Tetragonal Mn2ReCSn from first principles

The starting structure is that of Mn3SnC (Pm-3m), with 1/3 of the Mn replaced by Re in one ordered arrangement.

GPAW relaxed the cell in PBEsol, with GPAW's PBE PAW data sets, plane waves to 550 eV, Gaussian smearing of 0.1 eV. That geometry also served for SCAN (VASP). A copy was also relaxed with the machine-learned potential MACE-MPA-0.

Computing times, on virtual CPUs of a shared server
Method | k-points | One run
PBEsol (GPAW) | 10×10×10 | 4.1 min on 8 CPUs
SCAN (VASP) | 10×10×10 | not given
MACE-MPA-0 | n/a | under 1 s on 1 CPU
One run is the wall time to compute the 5-atom cell from scratch, at fixed geometry with those k-points, plus any analysis of its bands, orbitals and charges, which differs between methods.

The density of states is a broadened average over interpolated bands, and can be 20% or more from the value at the Fermi level itself. The formation energy's elemental references include diamond-cubic C and antiferromagnetic fcc Mn. Bulk Mn2ReCSn was computed with parallel spins. At its relaxed geometry under PBEsol, the lower of two antiparallel starts ends within 15 meV per magnetic atom, so the true order is left open.

The crystal is tetragonal (P4/mmm). Its primitive cell in extended XYZ format, in Å:
5
Lattice="-3.8998 0 0 0 -3.8998 0 0 0 4.0799" pbc="T T T"
C -1.95 -1.95 2.04
Mn 0 -1.95 2.04
Mn -1.95 0 2.04
Sn 0 0 0
Re -1.95 -1.95 0

Property | PBEsol | MACE-MPA-0 | SCAN
Formation energy (eV/atom) | 0.076 | 0.067 | n/a
Spin moment per atom (μB) | 0.53 | n/a | 1.01
Volume per atom (Å³) | 12.41 | 12.85 | n/a
Bulk modulus (GPa) | n/a | 133 | n/a
Density of states at E_F (states/eV per atom) | 0.57 | n/a | 0.56

It has no band gap in PBEsol, and the states at the Fermi level are mainly Mn d and Re d.

At 0 K, MACE-MPA-0 finds it unstable, with imaginary vibration in a supercell of 40 atoms (down to 39i cm⁻¹). In PBEsol it is unstable against its elements.